Relaxed structures from a DFT study of interstitial C in Te (P3121)

They can include metastable forms and reference structures, such as a clean host or a free molecule. Learned potentials proposed many of the starting structures, and made any amorphous part.

A periodic cell (CTe54, charge +1, atomic moments summing to 0.6 μB), relaxed in r2SCAN+rVV10:
55
Lattice="-13.4167 0 0 -6.7084 -11.6192 0 -6.7084 3.8731 11.8911" pbc="T T T"
Te -9.572 -8.886 0.034
Te -9.673 -0.555 0.031
Te -11.731 -5.121 0.085
Te -7.338 -5.073 0.074
Te -14.527 -3.927 1.927
Te -9.949 -3.926 1.915
Te -3.294 -0.104 1.925
Te -12.22 -7.782 2.009
Te -7.773 -7.845 2.013
Te -16.716 -7.741 1.963
Te -5.536 -3.909 1.957
Te -12.463 -0.015 1.985
Te -7.505 0.074 2.063
Te -18.467 -6.752 3.936
Te -14.013 -6.697 3.937
Te -9.525 -6.714 3.947
Te -16.276 -2.893 3.898
Te -11.735 -2.858 3.9
Te -7.273 -2.812 3.941
Te -5.088 0.988 3.901
Te -9.444 1.07 3.888
Te -14.141 1.025 3.961
Te -18.514 -8.908 5.944
Te -16.295 -5.018 5.932
Te -11.804 -4.959 5.901
Te -20.719 -4.918 5.939
Te -18.471 -1.162 5.939
Te -14.027 -1.184 5.934
Te -9.506 -1.104 5.877
Te -14.045 -8.815 5.963
Te -9.559 -8.761 5.974
Te -16.467 -0.18 7.747
Te -12.166 -0.083 7.747
Te -9.987 -3.765 7.826
Te -16.741 -7.784 7.914
Te -12.291 -7.688 7.949
Te -18.914 -3.859 7.916
Te -14.496 -3.943 7.914
Te -7.786 0.034 7.888
Te -21.196 -7.675 7.962
Te -22.913 -6.318 9.725
Te -11.79 -2.731 9.781
Te -9.606 0.999 9.808
Te -18.486 -6.709 9.864
Te -14.079 -6.658 9.868
Te -16.246 -2.911 9.902
Te -20.66 -2.763 9.851
Te -17.983 0.999 9.965
Te -14.314 0.979 10.022
C -16.175 1.662 10.7
Te -11.795 -4.846 11.834
Te -9.592 -1.122 11.844
Te -7.416 2.786 11.849
Te -20.702 -4.882 11.871
Te -11.824 2.757 11.867

A periodic cell (CTe117, charge +2), relaxed in r2SCAN+rVV10:
118
Lattice="11.1806 11.6192 5.9455 -11.1806 11.6192 -5.9455 -6.7084 11.6192 11.8911" pbc="T T T"
Te -9.702 11.4 -4.175
Te -5.069 8.738 -2.006
Te -5.058 16.568 -2.001
Te -7.485 12.592 -1.854
C -9.358 13.269 -1.266
Te -5.081 6.694 -0.005
Te -0.616 6.735 -0.021
Te -2.85 10.56 -0.008
Te -5.069 14.488 -0.031
Te -0.618 14.469 -0.013
Te -9.621 14.908 -0.042
Te -11.748 18.395 -0.037
Te -7.247 18.44 0.007
Te -2.844 18.378 0.024
Te -0.554 22.194 -0.035
Te -7.302 10.433 0.07
Te 1.162 7.887 1.908
Te -3.244 15.457 1.928
Te -9.925 19.367 1.926
Te -1.053 3.943 1.992
Te 3.417 3.963 1.988
Te -3.308 7.753 1.969
Te -5.538 11.585 1.978
Te -1.064 11.626 1.958
Te 3.411 11.649 1.959
Te -12.352 15.524 2.004
Te 1.164 15.496 1.975
Te 3.431 19.302 1.975
Te -14.492 19.362 1.966
Te -5.487 19.429 1.989
Te -1.037 19.376 2.001
Te -3.33 23.28 2.027
Te -7.509 15.558 2.113
Te 1.689 5.308 3.79
Te -0.624 8.866 3.934
Te -2.846 12.647 3.941
Te 1.623 12.68 3.946
Te -5.092 16.466 3.931
Te -11.744 20.35 3.927
Te -2.852 4.933 3.964
Te -5.095 8.781 3.954
Te 3.92 8.901 3.967
Te -7.301 12.623 3.972
Te 6.113 12.686 3.965
Te -9.441 16.508 3.981
Te -0.629 16.517 3.963
Te 3.853 16.513 3.963
Te 1.66 20.309 3.989
Te -7.332 20.396 4.009
Te -2.814 20.411 3.982
Te 0.01 24.211 3.989
Te -5.119 24.293 3.986
Te -13.928 22.112 5.803
Te -2.853 10.568 5.911
Te 1.623 10.61 5.932
Te -0.625 14.429 5.934
Te -11.762 18.284 5.914
Te -7.325 26.079 5.949
Te -2.862 26.092 5.924
Te 6.107 10.625 5.95
Te -5.091 14.39 5.956
Te 3.869 14.446 5.953
Te -9.515 14.457 5.962
Te 8.372 14.469 5.979
Te -7.287 18.313 5.967
Te -2.835 18.338 5.955
Te 1.634 18.256 5.977
Te -0.536 22.072 6.032
Te -9.586 22.204 5.986
Te -5.071 22.211 5.96
Te -12.009 23.083 7.62
Te -5.537 11.613 7.909
Te -1.059 11.601 7.876
Te 3.373 11.619 7.937
Te 1.165 15.436 7.928
Te -3.312 15.473 7.93
Te 5.651 15.487 7.928
Te -9.991 19.304 7.918
Te 3.421 19.296 7.946
Te -5.508 19.37 7.943
Te -3.259 23.241 7.901
Te 1.189 23.244 7.923
Te -10.004 27.111 7.908
Te -5.547 27.134 7.916
Te -7.746 15.49 7.95
Te -1.038 19.32 7.953
Te -7.719 23.261 7.977
Te -2.838 12.665 9.84
Te -7.293 12.669 9.906
Te 1.585 12.707 9.897
Te -9.538 16.532 9.93
Te -5.073 16.55 9.926
Te -0.631 16.53 9.904
Te 3.851 16.522 9.903
Te -7.32 20.416 9.894
Te -2.815 20.42 9.914
Te 1.621 20.396 9.909
Te -9.56 24.25 9.907
Te -5.076 24.296 9.854
Te -0.595 24.293 9.894
Te -7.337 28.162 9.897
Te -2.911 28.183 9.931
Te -5.088 32.012 9.9
Te -0.61 14.448 11.876
Te -5.041 14.499 11.903
Te 1.609 18.34 11.907
Te 6.078 18.333 11.885
Te -2.81 18.363 11.899
Te -5.076 22.233 11.851
Te -0.586 22.24 11.885
Te 3.849 22.177 11.889
Te -2.857 26.092 11.895
Te -5.103 29.938 11.9
Te -1.027 19.403 13.874
Te 3.4 19.372 13.879
Te 1.194 23.262 13.871
Te -1.067 27.11 13.868
Te 1.633 20.447 15.87

A periodic cell (CTe117), relaxed in r2SCAN+rVV10:
118
Lattice="11.1806 11.6192 5.9455 -11.1806 11.6192 -5.9455 -6.7084 11.6192 11.8911" pbc="T T T"
Te -9.723 11.752 -3.819
Te -5.066 8.908 -2.047
Te -7.185 12.582 -2.041
Te -9.521 16.491 -1.966
Te -5.078 16.468 -1.985
Te -0.166 22.238 -0.084
Te -0.597 6.72 0.012
Te -5.075 6.776 -0.034
Te -7.28 10.541 -0.011
Te -2.786 10.586 0.033
Te -0.621 14.272 0.015
Te -9.525 14.428 0.009
Te -5.086 14.403 -0.006
Te -7.317 18.309 0.029
Te -2.856 18.263 0.001
Te -11.824 18.357 0.079
Te -14.323 19.272 1.915
Te -1 3.873 1.988
Te 3.438 3.864 1.968
Te 1.164 7.739 2.019
Te -3.295 7.753 1.96
Te -5.529 11.581 1.996
Te -1.02 11.585 2.045
Te 3.46 11.576 2.027
Te -3.304 15.442 1.99
Te -12.183 15.452 2.009
Te -7.748 15.467 1.991
Te 3.37 19.241 1.967
Te -1.066 19.285 1.971
Te -5.519 19.363 1.985
Te -3.283 23.231 1.966
Te 1.169 15.322 2.086
Te -9.996 19.386 2.062
Te -5.072 16.518 3.949
Te -2.812 20.402 3.935
Te -2.79 4.906 3.973
Te -5.072 8.765 3.96
Te -0.61 8.81 4
Te 3.872 8.758 3.993
Te -7.311 12.618 3.983
Te 1.674 12.614 4.02
Te -2.851 12.652 3.993
Te 6.14 12.652 3.976
Te -9.523 16.512 3.972
Te -0.628 16.47 4.004
Te 3.913 16.514 4.001
Te 1.635 20.331 3.953
Te -11.813 20.366 4.02
Te -7.293 20.411 3.97
Te -5.03 24.305 3.969
Te -0.521 24.267 3.999
C -16.294 21.449 5.129
Te -14.448 22.109 5.794
Te 6.119 10.576 5.948
Te -5.071 14.471 5.942
Te 8.382 14.494 5.949
Te -2.845 18.332 5.93
Te 1.608 18.276 5.941
Te -5.014 22.224 5.945
Te -7.246 26.038 5.948
Te -2.844 10.581 5.958
Te 1.669 10.551 6.006
Te -0.612 14.416 5.992
Te -9.518 14.461 5.962
Te 3.904 14.46 5.992
Te -11.767 18.29 5.987
Te -7.292 18.34 5.952
Te -9.522 22.225 6.02
Te -0.565 22.18 5.954
Te -2.797 26.073 5.96
Te -5.553 11.603 7.942
Te -1.08 11.603 7.949
Te -3.283 15.548 7.907
Te -7.752 15.57 7.921
Te -1.061 19.342 7.927
Te 3.394 19.328 7.917
Te -9.988 19.392 7.936
Te -5.509 19.406 7.925
Te -12.035 23.165 7.899
Te -3.205 23.227 7.934
Te 1.211 23.209 7.942
Te -10.031 27.044 7.924
Te -5.456 27.055 7.945
Te 3.434 11.623 7.964
Te 1.145 15.464 7.98
Te 5.697 15.507 7.95
Te -7.654 23.257 7.987
Te -7.293 12.791 9.81
Te -2.877 12.683 9.869
Te -0.683 16.404 9.946
Te 3.903 16.506 9.923
Te -9.54 16.582 9.925
Te -5.074 16.58 9.876
Te 1.589 20.34 9.887
Te -7.285 20.421 9.926
Te -2.83 20.38 9.915
Te -4.991 24.227 9.934
Te -0.565 24.235 9.938
Te -7.285 27.98 9.933
Te -5.349 31.404 9.894
Te 1.639 12.645 9.951
Te -9.391 24.309 9.981
Te -2.784 28.033 9.963
Te 1.479 18.223 11.814
Te -5.062 14.499 11.85
Te -2.877 18.309 11.902
Te 6.169 18.315 11.877
Te -5.036 22.166 11.93
Te -0.58 22.167 11.922
Te 3.855 22.175 11.902
Te -0.651 14.265 11.963
Te -2.793 25.972 11.954
Te -5.074 29.463 12.091
Te 3.233 19.243 13.792
Te -1.08 19.33 13.885
Te 1.211 23.227 13.892
Te -1.022 27.088 13.916
Te 1.59 20.316 15.846

A periodic cell (CTe117, charge -2), relaxed in r2SCAN+rVV10:
118
Lattice="11.1806 11.6192 5.9455 -11.1806 11.6192 -5.9455 -6.7084 11.6192 11.8911" pbc="T T T"
Te -9.966 10.838 -4.294
C -10.547 12.741 -3.857
Te -7.265 12.615 -2.077
Te -5.031 8.772 -1.996
Te -5.048 16.526 -2.003
Te -9.546 16.57 -1.981
Te -0.88 21.791 -0.177
Te -0.618 6.734 -0.061
Te -7.305 10.577 -0.07
Te -9.609 14.449 -0.061
Te -2.963 18.194 -0.053
Te -5.064 6.719 -0.014
Te -2.808 10.588 -0.02
Te -5.072 14.424 -0.032
Te -0.567 14.433 -0.004
Te -7.291 18.246 -0.033
Te -11.795 18.33 -0.019
Te 1.186 7.737 1.933
Te -5.551 11.602 1.939
Te -1.163 19.234 1.944
Te -9.951 19.289 1.928
Te -5.514 19.319 1.948
Te 3.422 3.893 2.041
Te -1.101 4.115 1.97
Te -3.28 7.77 1.965
Te -1.043 11.611 1.972
Te 3.43 11.589 1.978
Te -7.79 15.435 1.955
Te -3.307 15.445 1.968
Te -12.255 15.503 1.972
Te 1.202 15.458 1.992
Te 3.382 19.287 2.027
Te -14.451 19.375 2.013
Te -3.231 23.236 1.981
Te -0.65 24.739 3.679
Te 3.85 8.676 3.909
Te -0.578 8.775 3.941
Te -7.34 12.629 3.937
Te -2.841 12.643 3.949
Te -11.689 20.432 3.942
Te -7.297 20.388 3.927
Te -2.858 20.361 3.945
Te -5.025 24.274 3.948
Te -2.961 5.026 4.004
Te -5.068 8.807 3.97
Te 1.654 12.628 3.967
Te 6.123 12.619 3.983
Te -9.526 16.499 3.959
Te -5.089 16.492 3.956
Te -0.59 16.49 3.969
Te 3.881 16.521 3.973
Te 1.539 20.325 4.004
Te -0.546 22.45 5.723
Te -13.634 22.149 5.842
Te 6.088 10.54 5.943
Te -2.824 10.582 5.941
Te -5.087 14.426 5.94
Te 8.345 14.485 5.945
Te -2.836 18.29 5.929
Te -11.727 18.357 5.939
Te -7.263 18.352 5.927
Te -9.423 22.216 5.945
Te -5.032 22.192 5.935
Te -7.289 26.093 5.938
Te 1.666 10.55 5.952
Te -0.574 14.416 5.955
Te 3.912 14.45 5.951
Te -9.472 14.473 5.968
Te 1.673 18.253 5.996
Te -2.915 26.149 5.956
Te 1.163 23.241 7.836
Te -5.571 11.536 7.945
Te -1.014 11.609 7.896
Te 3.466 11.599 7.918
Te 1.194 15.412 7.946
Te 5.678 15.522 7.93
Te -1.043 19.334 7.873
Te -9.938 19.358 7.911
Te -5.472 19.42 7.88
Te 3.434 19.351 7.933
Te -3.193 23.233 7.881
Te -12.05 23.256 7.907
Te -7.661 23.284 7.923
Te -9.97 27.117 7.908
Te -5.507 27.136 7.929
Te -3.327 15.433 7.964
Te -7.634 15.494 7.982
Te -7.253 20.433 9.833
Te -2.781 12.628 9.907
Te 1.674 12.654 9.901
Te -9.498 16.509 9.889
Te -0.625 16.494 9.887
Te 3.871 16.543 9.905
Te -2.846 20.311 9.854
Te 1.613 20.383 9.871
Te -4.981 24.247 9.879
Te -0.587 24.246 9.877
Te -9.478 24.294 9.9
Te -7.314 28.126 9.912
Te -2.83 28.151 9.921
Te -5.094 31.955 9.928
Te -7.361 12.414 9.968
Te -5.096 16.321 9.959
Te -3.008 18.154 11.748
Te 1.574 18.296 11.838
Te -0.606 14.458 11.887
Te 6.076 18.391 11.94
Te -5.043 22.188 11.867
Te -0.63 22.17 11.858
Te 3.843 22.177 11.866
Te -2.801 26.073 11.892
Te -5.08 29.895 11.917
Te -5.393 14.043 12.515
Te -1.165 19.249 13.762
Te 3.312 19.328 13.853
Te 1.162 23.178 13.858
Te -1.022 27.111 13.868
Te 1.398 20.265 15.768

A periodic cell (CTe117, charge -1, atomic moments summing to 0.6 μB), relaxed in r2SCAN+rVV10:
118
Lattice="11.1806 11.6192 5.9455 -11.1806 11.6192 -5.9455 -6.7084 11.6192 11.8911" pbc="T T T"
Te -9.918 11.63 -3.984
Te -4.961 8.775 -2.024
Te -7.269 12.647 -1.979
Te -5.061 16.521 -1.959
Te -9.578 16.491 -1.944
Te -5.074 6.723 -0.047
Te -0.624 6.705 -0.016
Te -7.279 10.583 0.002
Te -2.795 10.599 0.036
Te -9.532 14.415 0.035
Te -0.554 14.434 0.037
Te -5.058 14.459 0.043
Te -11.919 18.167 -0.028
Te -7.298 18.21 -0.035
Te -2.801 18.277 0.039
Te -0.534 22.209 -0.018
C -8.208 22.031 1.821
Te -5.54 19.331 1.877
Te -1.048 3.859 1.976
Te 3.415 3.889 2.013
Te -3.297 7.71 1.975
Te 1.129 7.709 2.002
Te -5.51 11.612 1.991
Te -1.014 11.614 2.042
Te -12.189 15.49 2.049
Te -7.746 15.464 2.028
Te -3.331 15.511 2.046
Te 1.226 15.462 2.015
Te -10.068 19.094 1.988
Te -14.475 19.325 1.984
Te -1.012 19.339 1.99
Te 3.474 19.441 1.955
Te -3.107 23.208 2
Te 3.403 11.561 2.098
Te -7.55 20.704 3.4
Te 3.911 16.608 3.881
Te 1.677 20.435 3.934
Te -2.866 4.814 3.952
Te -0.687 8.68 3.973
Te 3.862 8.704 3.976
Te -5.075 8.753 3.963
Te -7.295 12.643 3.98
Te 6.127 12.645 4.006
Te -2.831 12.658 3.984
Te -9.488 16.489 4.04
Te -0.578 16.512 3.962
Te -5.16 16.623 4.047
Te -11.766 20.353 3.966
Te -2.801 20.383 3.958
Te -0.502 24.261 3.958
Te -4.689 24.287 4.086
Te 1.691 12.356 4.19
Te 8.35 14.437 5.942
Te 3.791 14.55 5.858
Te -2.835 18.332 5.943
Te 1.641 18.355 5.918
Te -7.278 18.479 5.859
Te -13.958 22.222 5.914
Te -9.526 22.346 5.912
Te -7.298 10.569 5.961
Te -2.832 10.567 5.953
Te 6.154 10.633 6.015
Te -9.484 14.394 6.02
Te -5.084 14.495 5.961
Te -0.615 14.467 5.955
Te -11.709 18.323 5.963
Te -4.985 22.185 5.97
Te -0.557 22.196 5.956
Te -2.763 25.988 5.973
Te -7.273 26.114 5.95
Te 1.661 10.015 6.194
Te -5.513 11.611 7.924
Te -1.044 11.59 7.918
Te -3.294 15.521 7.931
Te 1.11 15.581 7.941
Te 5.615 15.551 7.866
Te -9.84 19.342 7.867
Te -5.537 19.385 7.88
Te -1.05 19.376 7.931
Te 3.426 19.372 7.908
Te 1.21 23.225 7.947
Te -12.186 23.267 7.918
Te -7.747 23.275 7.931
Te -9.997 27.115 7.942
Te -5.48 27.084 7.934
Te -7.716 15.412 7.977
Te -3.237 23.208 7.991
Te 3.508 12.352 8.206
Te -7.297 12.681 9.896
Te -2.83 12.685 9.887
Te -9.522 16.492 9.909
Te -5.073 16.576 9.906
Te -0.664 16.624 9.924
Te 3.881 16.552 9.896
Te -7.298 20.4 9.905
Te -2.823 20.408 9.934
Te 1.657 20.392 9.915
Te -9.53 24.275 9.939
Te -0.582 24.264 9.93
Te -7.274 28.105 9.93
Te -2.82 28.125 9.944
Te -5.06 32.011 9.919
Te -5.052 24.245 9.959
Te 1.413 12.921 10.056
Te -5.054 14.49 11.884
Te -0.699 14.549 11.939
Te -2.838 18.347 11.917
Te 1.66 18.332 11.903
Te 6.096 18.307 11.897
Te -5.064 22.178 11.949
Te -0.607 22.184 11.923
Te -2.797 26.06 11.923
Te -5.036 29.962 11.912
Te 3.425 19.347 13.905
Te -1.028 19.353 13.884
Te 1.177 23.193 13.908
Te -0.996 27.12 13.859
Te 1.645 20.373 15.894

A periodic cell (CTe117, charge +1, atomic moments summing to 0.6 μB), relaxed in r2SCAN+rVV10:
118
Lattice="11.1806 11.6192 5.9455 -11.1806 11.6192 -5.9455 -6.7084 11.6192 11.8911" pbc="T T T"
Te -9.724 11.447 -4.136
Te -5.077 8.827 -2.04
Te -5.066 16.562 -2
Te -7.614 12.656 -1.838
C -9.467 13.318 -1.177
Te -5.08 6.748 -0.034
Te -0.616 6.763 -0.04
Te -2.848 10.587 -0.036
Te -5.087 14.48 -0.035
Te -0.619 14.478 -0.022
Te -9.705 14.995 -0.01
Te -11.759 18.432 -0.03
Te -7.252 18.438 -0.008
Te -2.826 18.368 -0.001
Te -0.55 22.211 -0.032
Te -7.318 10.483 0.052
Te 1.162 7.909 1.895
Te -1.067 11.641 1.944
Te -3.26 15.462 1.921
Te -9.948 19.402 1.949
Te -1.064 3.955 1.986
Te 3.397 3.978 1.987
Te -3.314 7.779 1.951
Te -5.542 11.599 1.968
Te 3.424 11.659 1.955
Te 1.16 15.502 1.971
Te -12.378 15.56 2.024
Te 3.425 19.33 1.976
Te -14.496 19.383 1.974
Te -5.482 19.419 1.98
Te -1.038 19.376 1.983
Te -3.308 23.289 2.002
Te -7.548 15.573 2.086
Te 1.668 5.342 3.776
Te -5.091 8.8 3.949
Te -0.625 8.891 3.929
Te -2.844 12.658 3.939
Te 1.631 12.688 3.94
Te -5.099 16.487 3.917
Te -11.763 20.394 3.942
Te -2.861 4.961 3.957
Te 3.931 8.898 3.96
Te -7.302 12.638 3.962
Te 6.121 12.692 3.956
Te -9.457 16.533 3.979
Te -0.634 16.52 3.958
Te 3.855 16.528 3.959
Te 1.651 20.331 3.991
Te -7.304 20.445 3.981
Te -2.813 20.421 3.974
Te -0.074 24.232 4.033
Te -5.094 24.314 3.966
Te -7.313 10.583 5.942
Te -2.844 10.589 5.923
Te 1.641 10.618 5.925
Te 6.136 10.616 5.932
Te -5.088 14.419 5.95
Te -0.622 14.441 5.936
Te 3.874 14.461 5.943
Te -11.762 18.32 5.915
Te -7.28 18.351 5.943
Te -13.923 22.187 5.911
Te -9.462 22.16 5.923
Te -5.042 22.232 5.944
Te -7.311 26.085 5.937
Te -2.871 26.129 5.93
Te -9.516 14.476 5.956
Te 8.367 14.498 5.962
Te -2.83 18.349 5.95
Te 1.637 18.265 5.97
Te -0.551 22.064 6.046
Te -12.087 23.2 7.805
Te -5.524 11.625 7.919
Te -1.048 11.615 7.9
Te 3.427 11.627 7.908
Te 1.158 15.439 7.935
Te -7.747 15.515 7.937
Te -3.303 15.496 7.921
Te 5.65 15.504 7.915
Te 3.43 19.297 7.934
Te -9.989 19.355 7.903
Te -5.504 19.385 7.924
Te -7.696 23.245 7.907
Te 1.182 23.241 7.922
Te -3.245 23.262 7.905
Te -10.011 27.093 7.916
Te -5.542 27.147 7.915
Te -1.034 19.31 7.955
Te 1.647 12.643 9.905
Te -7.291 12.679 9.905
Te -2.824 12.674 9.876
Te -0.626 16.476 9.923
Te 3.856 16.531 9.893
Te -9.54 16.566 9.916
Te -5.069 16.562 9.914
Te -7.311 20.449 9.874
Te -2.809 20.416 9.909
Te 1.637 20.379 9.905
Te -9.549 24.257 9.857
Te -5.05 24.331 9.858
Te -0.591 24.294 9.895
Te -7.338 28.177 9.892
Te -5.094 32.032 9.906
Te -2.933 28.206 9.954
Te -5.063 22.26 11.841
Te -0.617 14.371 11.92
Te -5.055 14.514 11.898
Te 1.622 18.321 11.893
Te -2.813 18.364 11.897
Te 6.087 18.354 11.882
Te -0.578 22.242 11.878
Te -2.86 26.102 11.899
Te -5.109 29.966 11.897
Te -1.021 19.407 13.864
Te 3.415 19.374 13.861
Te 1.2 23.268 13.866
Te -1.068 27.126 13.867
Te 1.644 20.431 15.852

A periodic cell (CTe54, charge +2), relaxed in r2SCAN+rVV10:
55
Lattice="-13.4167 0 0 -6.7084 -11.6192 0 -6.7084 3.8731 11.8911" pbc="T T T"
Te -14.03 -8.807 0.011
Te -9.562 -8.728 0.008
Te -7.245 -4.907 0.017
Te -13.914 -1.036 0.013
Te -5.238 -0.794 0.106
Te -16.382 -5.348 0.374
Te -7.671 0.026 1.922
Te -12.205 -7.712 1.994
Te -7.768 -7.687 1.99
Te -9.978 -3.884 1.953
Te -12.134 -0.002 1.999
Te -3.324 0.11 2.044
Te -16.719 -7.835 2.09
Te -14.509 -3.97 2.099
Te -5.464 -3.826 2.074
Te -9.531 -6.659 3.934
Te -11.842 -2.898 3.868
Te -7.299 -2.773 3.93
Te -9.53 1.028 3.9
Te -18.497 -6.669 4.001
Te -14.005 -6.712 3.953
Te -16.313 -2.819 4.02
Te -13.955 0.982 3.954
Te -5.074 1.123 4.002
Te -14.096 -1.194 5.723
Te -9.703 -1.182 5.7
Te -22.948 -8.796 5.942
Te -7.337 -4.913 5.932
Te -18.444 -8.767 5.996
Te -14.044 -8.788 5.991
Te -16.307 -4.971 6.034
Te -11.844 -4.992 5.953
Te -5.131 -0.987 6.001
Te -8.248 -0.044 7.813
Te -21.137 -7.73 7.898
Te -12.192 -7.72 7.926
Te -10.021 -3.944 7.925
Te -18.984 -3.812 7.938
Te -14.473 -3.829 7.947
Te -16.654 0.017 7.914
Te -11.968 0.033 7.924
Te -16.722 -7.636 8.009
C -10.019 0.305 8.791
Te -18.519 -6.49 9.849
Te -22.896 -6.733 9.851
Te -13.939 -6.67 9.893
Te -11.734 -2.949 9.939
Te -20.752 -2.848 9.909
Te -16.227 -2.75 9.9
Te -18.394 1.052 9.853
Te -13.81 1.049 9.963
Te -9.669 1.043 10.663
Te -16.146 2.721 11.814
Te -25.267 -5.068 11.879
Te -18.494 -1.04 11.883

A periodic cell (CTe54, charge +2), relaxed in r2SCAN+rVV10:
55
Lattice="-13.4167 0 0 -6.7084 -11.6192 0 -6.7084 3.8731 11.8911" pbc="T T T"
Te -14.029 -8.791 0.018
Te -9.549 -8.787 0.011
Te -11.805 -5.03 0.043
Te -2.847 -4.864 0.018
Te -5.162 -0.992 0.084
Te -11.95 0.234 1.113
Te -7.727 -0.158 1.835
Te -12.23 -7.749 2.005
Te -7.739 -7.729 1.988
Te -16.73 -7.63 2.002
Te -9.96 -3.978 2.011
Te -5.513 -3.872 2
Te -14.494 -3.803 1.992
Te -3.382 0.056 2.053
C -11.779 0.462 3.129
Te -9.509 -6.753 3.938
Te -13.995 -6.654 3.944
Te -18.499 -6.636 3.947
Te -7.302 -2.866 3.948
Te -9.823 0.861 3.87
Te -11.718 -2.949 3.978
Te -16.242 -2.811 3.984
Te -5.168 1.047 3.975
Te -13.596 0.923 4.062
Te -22.966 -8.898 5.905
Te -14.082 -8.737 5.945
Te -18.527 -8.781 6.002
Te -20.755 -4.966 5.974
Te -16.299 -4.965 5.966
Te -11.8 -4.992 5.954
Te -9.631 -1.258 6.044
Te -5.141 -1.096 5.98
Te -13.96 -1.097 6.055
Te -21.185 -7.801 7.878
Te -12.228 -7.78 7.92
Te -14.506 -3.889 7.945
Te -16.74 -0.018 7.936
Te -7.809 -0.009 7.876
Te -12.132 0.085 7.905
Te -16.73 -7.672 7.965
Te -18.954 -3.888 7.952
Te -9.985 -3.83 7.956
Te -22.944 -6.841 9.84
Te -14.023 -6.694 9.84
Te -11.79 -2.552 9.755
Te -18.533 -6.61 9.885
Te -20.707 -2.831 9.915
Te -16.256 -2.825 9.906
Te -18.501 0.938 9.901
Te -13.967 1.121 9.902
Te -9.551 1.131 9.878
Te -7.582 2.75 11.739
Te -11.737 -4.628 11.789
Te -16.088 2.503 11.786
Te -14.002 -1.036 11.89

A periodic cell (CTe54, charge +2), relaxed in r2SCAN+rVV10:
55
Lattice="-13.4167 0 0 -6.7084 -11.6192 0 -6.7084 3.8731 11.8911" pbc="T T T"
Te -7.227 -5.009 0.096
Te -5.301 -1.254 0.779
Te -16.699 -7.73 1.935
Te -12.272 -7.727 1.943
Te -14.511 -3.859 1.94
Te -10.071 -3.854 1.949
Te -12.23 -0.014 1.891
Te -7.729 -7.662 1.968
Te -8.013 0.067 2.003
Te -2.99 0.086 2.133
Te -5.432 -4.103 2.15
Te -18.485 -6.732 3.926
Te -14.006 -6.688 3.898
Te -9.542 -6.624 3.926
Te -11.817 -2.834 3.909
Te -14.022 1.035 3.88
Te -7.291 -2.851 4.033
Te -16.214 -2.83 3.977
Te -4.996 1.04 3.977
Te -9.71 1.145 3.956
Te -13.993 -8.84 5.868
Te -9.559 -8.747 5.921
Te -11.82 -4.958 5.918
Te -9.571 -1.081 5.913
Te -18.548 -8.916 5.955
Te -20.714 -4.934 6.013
Te -16.26 -4.903 5.975
Te -14.02 -1.095 5.955
Te -18.479 -1.022 5.975
Te -16.605 -7.934 7.781
Te -12.04 -0.074 7.79
Te -21.234 -7.691 7.922
Te -12.23 -7.737 7.876
Te -10.009 -3.88 7.886
Te -14.436 -3.826 7.924
Te -7.772 -0.011 7.863
Te -18.955 -3.899 8.024
Te -16.721 0.105 7.963
Te -14.013 -6.667 9.803
Te -23.033 -6.635 9.846
Te -9.718 1.109 9.822
Te -18.411 -7.331 9.892
Te -20.759 -2.778 9.868
Te -16.171 -2.754 9.895
Te -11.755 -2.83 9.853
Te -18.554 1.075 9.856
Te -13.639 1.097 9.901
C -11.808 2.224 10.577
Te -16.355 2.838 11.839
Te -7.335 2.849 11.833
Te -20.758 -4.894 11.855
Te -16.19 -4.868 11.877
Te -11.794 -4.93 11.859
Te -18.559 -1.046 11.871
Te -9.653 -1.018 11.885

A periodic cell (CTe54), relaxed in r2SCAN+rVV10:
55
Lattice="-13.4167 0 0 -6.7084 -11.6192 0 -6.7084 3.8731 11.8911" pbc="T T T"
Te -18.38 -8.845 0.034
Te -13.99 -8.821 0.021
Te -9.567 -8.752 0.003
Te -2.884 -4.973 0.011
Te -11.782 -4.931 0.002
Te -14.156 -0.916 0.406
Te -11.31 0.083 1.926
Te -16.608 -7.672 2.004
Te -12.224 -7.72 2.006
Te -7.77 -7.675 1.962
Te -14.532 -3.937 2.025
Te -9.96 -3.871 1.973
Te -5.543 -3.854 1.967
Te -7.54 0.026 1.999
Te -3.374 -0.029 1.974
C -13.382 -0.001 2.063
Te -14.218 0.898 3.709
Te -18.436 -6.707 3.937
Te -9.509 -6.673 3.924
Te -11.714 -2.846 3.947
Te -7.289 -2.796 3.929
Te -14.001 -6.7 3.966
Te -16.276 -2.898 3.973
Te -5.127 1.077 4.007
Te -9.308 1.123 4.078
Te -18.486 -8.864 5.924
Te -9.561 -8.798 5.943
Te -20.718 -4.925 5.929
Te -11.771 -4.93 5.949
Te -14.037 -8.8 6.027
Te -16.293 -5.002 5.985
Te -14.112 -1.195 6.016
Te -9.493 -1.062 6.019
Te -5.12 -1.055 5.965
Te -21.097 -7.772 7.836
Te -12.228 0.002 7.824
Te -18.943 -3.858 7.93
Te -9.958 -3.84 7.943
Te -16.681 0.023 7.916
Te -16.673 -7.757 7.957
Te -12.229 -7.68 8.021
Te -14.461 -3.863 7.952
Te -7.714 0.045 8.011
Te -22.838 -6.698 9.817
Te -14.046 1.055 9.809
Te -18.477 -6.712 9.872
Te -14.076 -6.577 9.876
Te -20.692 -2.83 9.899
Te -16.256 -2.788 9.879
Te -11.741 -2.838 9.906
Te -9.55 1.048 9.918
Te -18.479 1.067 9.898
Te -16.037 2.741 11.706
Te -11.865 2.765 11.848
Te -14.043 -1.039 11.871
